Crystal record: La5As2P2Sb (C2/m)

La5As2P2Sb was derived from La5P4Sb (C2/m) by replacing 50% of the P by As in an ordered pattern.

Method
PBEsol: plane-wave DFT (VASP), gave the structure
MACE-MPA-0: machine-learned potential, relaxed for itself
r2SCAN: meta-GGA DFT (VASP), at the PBEsol geometry

Computing times, on virtual CPUs of a shared Intel Xeon server
Method | k-points | One run
PBEsol (VASP) | 8×8×8 | 3.5 min on 16 CPUs
r2SCAN (VASP) | 8×8×8 | 13 min on 8 CPUs
TASK (VASP) | 8×8×8 | 8.5 min on 8 CPUs
MACE-MPA-0 | n/a | under 1 s on 1 CPU
One run is the wall time to compute the 10-atom cell from scratch, at fixed geometry with those k-points, plus any analysis of its bands, orbitals and charges, which differs between methods.

The formation energy's elemental references include orthorhombic P. The density of states is a broadened average over interpolated bands, and can be 20% or more from the value at the Fermi level itself.

Structure
The crystal is monoclinic, C2/m (No. 12), with a = 14.337 Å, b = 4.322 Å, c = 10.659 Å, β = 119.6°. Its sites are As 4i (0.2033, 0, 0.2958); P 4i (0.4021, 0, 0.0990); Sb 2c (0, 0, 1/2); La 2a (0, 0, 0), 4i (0.7977, 0, 0.1864), 4i (0.6042, 0, 0.3901).

Properties
Property | Method and value
Formation energy (eV/atom) | PBEsol gives −1.470, MACE-MPA-0 gives −1.500
Volume per atom (Å³) | PBEsol gives 28.71, MACE-MPA-0 gives 29.96
Bulk modulus (GPa) | MACE-MPA-0 gives 60
Density of states within 0.4 eV of E_F (states/eV per atom) | PBEsol gives 0.22, r2SCAN gives 0.14

It has no band gap in PBEsol, and the states at the Fermi level are mainly La d, Sb p and As p.

Stability
At 0 K, MACE-MPA-0 finds no imaginary vibration in a supercell of 80 atoms.